Relaxed structures: SrMgPdSi2

Films of SrMgPdSi2 with (100) faces were cut to different thicknesses. Each has the bulk's composition, and bare surfaces. The in-plane lattice was held at the bulk's, and all atoms relaxed.

The (100) surface of SrMgPdSi2 (I-4m2), 4.2 Å film, relaxed in r2SCAN:
10
Lattice="4.2696 0 0 0 10.8517 0 0 0 15.1139" pbc="T T F"
Mg 0 2.258 5.728
Si 2.135 0.762 6.336
Sr 2.135 6.17 6.464
Pd 2.135 3.02 7.246
Si 2.135 9.493 7.303
Si 0 4.067 7.81
Pd 0 8.446 7.868
Sr 0 0.744 8.65
Si 0 6.188 8.778
Mg 2.135 7.684 9.386

The (100) surface of SrMgPdSi2 (I-4m2), 4.2 Å film, relaxed in PBEsol:
10
Lattice="4.2236 0 0 0 10.8047 0 0 0 15.1139" pbc="T T F"
Mg 0 2.282 5.702
Si 2.112 0.761 6.31
Sr 2.112 6.131 6.511
Pd 2.112 2.997 7.265
Si 2.112 9.438 7.276
Si 0 4.036 7.838
Pd 0 8.399 7.849
Sr 0 0.729 8.603
Si 0 6.164 8.803
Mg 2.112 7.684 9.412

The (100) surface of SrMgPdSi2 (I-4m2), 4.2 Å film, relaxed in r2SCAN+rVV10:
10
Lattice="4.2537 0 0 0 10.8292 0 0 0 15.1139" pbc="T T F"
Mg 0 2.267 5.721
Si 2.127 0.76 6.324
Sr 2.127 6.155 6.468
Pd 2.127 3.008 7.256
Si 2.127 9.468 7.287
Si 0 4.054 7.827
Pd 0 8.422 7.858
Sr 0 0.74 8.646
Si 0 6.175 8.79
Mg 2.127 7.682 9.393

The (100) surface of SrMgPdSi2 (I-4m2), 6.3 Å film, relaxed in r2SCAN:
15
Lattice="4.2696 0 0 0 10.8517 0 0 0 17.2277" pbc="T T F"
Si 2.135 9.561 6.278
Mg 0 2.513 6.529
Sr 2.135 5.685 6.481
Si 2.135 1.011 6.553
Pd 0 8.319 6.773
Pd 2.135 2.758 8.614
Si 0 4.197 8.614
Si 0 6.657 8.614
Mg 2.135 8.217 8.614
Sr 0 10.809 8.614
Pd 0 8.319 10.454
Si 2.135 1.011 10.675
Mg 0 2.513 10.698
Sr 2.135 5.685 10.747
Si 2.135 9.561 10.949

The (100) surface of SrMgPdSi2 (I-4m2), 6.3 Å film, relaxed in PBEsol:
15
Lattice="4.2236 0 0 0 10.8047 0 0 0 17.2277" pbc="T T F"
Si 2.112 9.502 6.275
Mg 0 2.523 6.513
Sr 2.112 5.664 6.496
Si 2.112 1.003 6.609
Pd 0 8.277 6.776
Pd 2.112 2.738 8.614
Si 0 4.171 8.614
Si 0 6.628 8.614
Mg 2.112 8.197 8.614
Sr 0 10.766 8.614
Pd 0 8.277 10.452
Si 2.112 1.003 10.619
Mg 0 2.523 10.715
Sr 2.112 5.664 10.732
Si 2.112 9.502 10.953

The (100) surface of SrMgPdSi2 (I-4m2), 6.3 Å film, relaxed in r2SCAN+rVV10:
15
Lattice="4.2537 0 0 0 10.8292 0 0 0 17.2277" pbc="T T F"
Si 2.127 9.536 6.278
Mg 0 2.516 6.517
Sr 2.127 5.679 6.472
Si 2.127 1.008 6.56
Pd 0 8.298 6.777
Pd 2.127 2.749 8.614
Si 0 4.183 8.614
Si 0 6.639 8.614
Mg 2.127 8.2 8.614
Sr 0 10.79 8.614
Pd 0 8.298 10.451
Si 2.127 1.008 10.668
Mg 0 2.516 10.71
Sr 2.127 5.679 10.756
Si 2.127 9.536 10.95

The (100) surface of SrMgPdSi2 (I-4m2), 8.5 Å film, relaxed in r2SCAN:
20
Lattice="4.2696 0 0 0 10.8517 0 0 0 19.3416" pbc="T T F"
Mg 0 2.432 6.45
Sr 2.135 5.868 6.44
Si 2.135 9.489 6.409
Si 2.135 0.934 6.586
Pd 0 8.324 6.884
Si 0 4.279 8.314
Pd 2.135 2.706 8.476
Si 0 6.665 8.657
Sr 0 10.789 8.718
Mg 2.135 8.198 8.848
Mg 0 2.772 10.494
Sr 2.135 5.364 10.624
Si 2.135 1.239 10.685
Pd 0 8.132 10.866
Si 2.135 9.705 11.027
Pd 2.135 2.898 12.457
Si 0 6.36 12.756
Sr 0 0.442 12.901
Si 0 4.063 12.932
Mg 2.135 7.858 12.892

The (100) surface of SrMgPdSi2 (I-4m2), 8.5 Å film, relaxed in PBEsol:
20
Lattice="4.2236 0 0 0 10.8047 0 0 0 19.3416" pbc="T T F"
Mg 0 2.445 6.43
Si 2.112 9.437 6.416
Sr 2.112 5.825 6.475
Si 2.112 0.935 6.635
Pd 0 8.278 6.898
Si 0 4.248 8.326
Pd 2.112 2.704 8.491
Si 0 6.631 8.672
Sr 0 10.752 8.72
Mg 2.112 8.172 8.842
Mg 0 2.769 10.5
Sr 2.112 5.35 10.622
Si 2.112 1.229 10.669
Pd 0 8.106 10.85
Si 2.112 9.65 11.015
Pd 2.112 2.875 12.444
Si 0 6.337 12.706
Sr 0 0.423 12.866
Si 0 4.035 12.925
Mg 2.112 7.847 12.912

The (100) surface of SrMgPdSi2 (I-4m2), 8.5 Å film, relaxed in r2SCAN+rVV10:
20
Lattice="4.2537 0 0 0 10.8292 0 0 0 19.3416" pbc="T T F"
Mg 0 2.441 6.431
Sr 2.127 5.85 6.435
Si 2.127 9.471 6.407
Si 2.127 0.938 6.593
Pd 0 8.304 6.888
Si 0 4.261 8.321
Pd 2.127 2.698 8.487
Si 0 6.646 8.659
Sr 0 10.771 8.716
Mg 2.127 8.18 8.841
Mg 0 2.766 10.501
Sr 2.127 5.356 10.626
Si 2.127 1.232 10.683
Pd 0 8.113 10.855
Si 2.127 9.675 11.021
Pd 2.127 2.89 12.454
Si 0 6.353 12.749
Sr 0 0.435 12.906
Si 0 4.056 12.934
Mg 2.127 7.855 12.91
